Relaxed structures: BaCaZn2Sn2

Hydrostatic pressure was applied to BaCaZn2Sn2. The atoms and the lattice relaxed at each pressure.

BaCaZn2Sn2 (Imm2), relaxed in r2SCAN (VASP):
{"group": "Imm2", "cell": {"a": 4.626, "b": 18.652, "c": 7.992}, "sites": [["Ba", "4d", 0, 0.1243, 0.0009], ["Ca", "4d", 0, 0.3743, 0.0033], ["Sn", "2a", 0, 0, 0.3405], ["Sn", "2b", 0, 0.5, 0.3239], ["Sn", "4d", 0, 0.2479, 0.6644], ["Zn", "2a", 0, 0, 0.6638], ["Zn", "2b", 0, 0.5, 0.6718], ["Zn", "4d", 0, 0.2526, 0.3314]]}

BaCaZn2Sn2 (Imm2), at 1 GPa, relaxed in r2SCAN (VASP):
{"group": "Imm2", "cell": {"a": 4.605, "b": 18.371, "c": 7.956}, "sites": [["Ba", "4d", 0, 0.1243, 0.9991], ["Ca", "4d", 0, 0.3742, 0.997], ["Sn", "2a", 0, 0, 0.6593], ["Sn", "2b", 0, 0.5, 0.6765], ["Sn", "4d", 0, 0.248, 0.3354], ["Zn", "2a", 0, 0, 0.3361], ["Zn", "2b", 0, 0.5, 0.3281], ["Zn", "4d", 0, 0.2523, 0.6685]]}

BaCaZn2Sn2 (Imm2), at 1 GPa, relaxed in PBEsol (VASP):
{"group": "Imm2", "cell": {"a": 4.603, "b": 17.614, "c": 7.928}, "sites": [["Ba", "4d", 0, 0.1243, 0.0012], ["Ca", "4d", 0, 0.3743, 0.002], ["Sn", "2a", 0, 0, 0.3413], ["Sn", "2b", 0, 0.5, 0.3227], ["Sn", "4d", 0, 0.249, 0.6652], ["Zn", "2a", 0, 0, 0.6639], ["Zn", "2b", 0, 0.5, 0.6724], ["Zn", "4d", 0, 0.2539, 0.3314]]}

BaCaZn2Sn2 (Imm2), at 2 GPa, relaxed in r2SCAN (VASP):
{"group": "Imm2", "cell": {"a": 4.589, "b": 18.091, "c": 7.925}, "sites": [["Ba", "4d", 0, 0.1243, 0.9987], ["Ca", "4d", 0, 0.3742, 0.9975], ["Sn", "2a", 0, 0, 0.659], ["Sn", "2b", 0, 0.5, 0.6769], ["Sn", "4d", 0, 0.2479, 0.3353], ["Zn", "2a", 0, 0, 0.3361], ["Zn", "2b", 0, 0.5, 0.328], ["Zn", "4d", 0, 0.2528, 0.6685]]}

BaCaZn2Sn2 (Imm2), at 2 GPa, relaxed in PBEsol (VASP):
{"group": "Imm2", "cell": {"a": 4.602, "b": 17.2, "c": 7.91}, "sites": [["Ba", "4d", 0, 0.1243, 0.002], ["Ca", "4d", 0, 0.3743, 0.001], ["Sn", "2a", 0, 0, 0.3422], ["Sn", "2b", 0, 0.5, 0.3225], ["Sn", "4d", 0, 0.249, 0.6651], ["Zn", "2a", 0, 0, 0.6643], ["Zn", "2b", 0, 0.5, 0.6733], ["Zn", "4d", 0, 0.255, 0.3308]]}

BaCaZn2Sn2 (Imm2), at 4 GPa, relaxed in r2SCAN (VASP):
{"group": "Imm2", "cell": {"a": 4.566, "b": 17.555, "c": 7.88}, "sites": [["Ba", "4d", 0, 0.1242, 0.0017], ["Ca", "4d", 0, 0.3742, 0.0017], ["Sn", "2a", 0, 0, 0.3419], ["Sn", "2b", 0, 0.5, 0.3221], ["Sn", "4d", 0, 0.2483, 0.665], ["Zn", "2a", 0, 0, 0.6638], ["Zn", "2b", 0, 0.5, 0.6725], ["Zn", "4d", 0, 0.2536, 0.3315]]}

BaCaZn2Sn2 (Imm2), at 4 GPa, relaxed in PBEsol (VASP) (doubtful: it relaxed to a cell whose proportions differ from the given one's by over 8%):
{"group": "Imm2", "cell": {"a": 4.629, "b": 16.104, "c": 7.932}, "sites": [["Ba", "4d", 0, 0.3754, 0.0066], ["Ca", "4d", 0, 0.1252, 0.9965], ["Sn", "2a", 0, 0, 0.3242], ["Sn", "2b", 0, 0.5, 0.3454], ["Sn", "4d", 0, 0.2543, 0.6626], ["Zn", "2a", 0, 0, 0.6768], ["Zn", "2b", 0, 0.5, 0.6663], ["Zn", "4d", 0, 0.2382, 0.3279]]}
